Relaxed structures: Mn2Fe2Co3

Films of Mn2Fe2Co3 were cut with (001) or (101) faces. Each has the bulk's composition, and bare surfaces. Indices refer to the conventional cell of the ordered crystal (I4/mmm). The in-plane lattice was held at the bulk's, and all atoms relaxed.

Mn2Fe2Co3 (I4/mmm), spin-polarized, relaxed in PBEsol:
{"group": "I4/mmm", "cell": {"a": 2.755, "c": 19.853}, "sites": [["Co", "2b", 0, 0, 0.5], ["Co", "4e", 0, 0, 0.0724], ["Fe", "4e", 0, 0, 0.3582], ["Mn", "4e", 0, 0, 0.2165]]}

The (001) surface of Mn2Fe2Co3 (I4/mmm), 9.9 Å film, spin-polarized, relaxed in r2SCAN:
7
Lattice="2.8046 0 0 0 2.8046 0 0 0 21.5965" pbc="T T F"
Mn 1.402 1.402 6.333
Fe 0 0 7.974
Co 1.402 1.402 9.387
Co 0 0 10.798
Co 1.402 1.402 12.209
Fe 0 0 13.622
Mn 1.402 1.402 15.263

The (001) surface of Mn2Fe2Co3 (I4/mmm), 9.9 Å film, spin-polarized, relaxed in PBEsol:
7
Lattice="2.7549 0 0 0 2.7549 0 0 0 21.5965" pbc="T T F"
Mn 1.377 1.377 6.384
Fe 0 0 7.968
Co 1.377 1.377 9.358
Co 0 0 10.798
Co 1.377 1.377 12.238
Fe 0 0 13.628
Mn 1.377 1.377 15.213

The (101) surface of Mn2Fe2Co3 (I4/mmm), 8.2 Å film, spin-polarized, relaxed in r2SCAN:
21
Lattice="2.8046 0 0 -1.4023 10.1244 0 0 0 20.791" pbc="T T F"
Mn 0 4.168 6.356
Co 0 1.451 6.525
Fe 0 7.381 7.163
Co 0 9.921 7.551
Fe 1.402 2.669 7.971
Mn 1.402 5.446 8.258
Co 1.402 8.359 8.803
Co 0 1.024 9.206
Mn 0 3.916 9.697
Fe 0 6.768 10.004
Co 0 9.551 10.396
Fe 1.402 2.209 10.787
Mn 1.402 5.061 11.094
Co 1.402 7.953 11.585
Co 0 0.618 11.988
Mn 0 3.53 12.533
Fe 0 6.308 12.82
Co 0 9.18 13.24
Fe 1.402 1.596 13.628
Co 1.402 7.526 14.266
Mn 1.402 4.809 14.435

The (101) surface of Mn2Fe2Co3 (I4/mmm), 8.2 Å film, spin-polarized, relaxed in PBEsol (doubtful):
21
Lattice="2.7549 0 0 -1.3775 10.0217 0 0 0 20.791" pbc="T T F"
Co 0 1.327 6.705
Mn 0 4.424 6.841
Fe 0 7.209 7.255
Co 0 9.633 7.56
Fe 1.377 2.688 8
Mn 1.377 5.488 8.535
Co 1.377 8.167 8.892
Co 0 0.965 9.087
Mn 0 3.899 9.596
Fe 0 6.708 10.134
Co 0 9.454 10.396
Fe 1.377 2.178 10.657
Mn 1.377 4.986 11.195
Co 1.377 7.921 11.705
Co 0 0.718 11.899
Mn 0 3.397 12.257
Fe 0 6.198 12.791
Co 0 9.274 13.231
Fe 1.377 1.677 13.536
Mn 1.377 4.461 13.95
Co 1.377 7.558 14.086
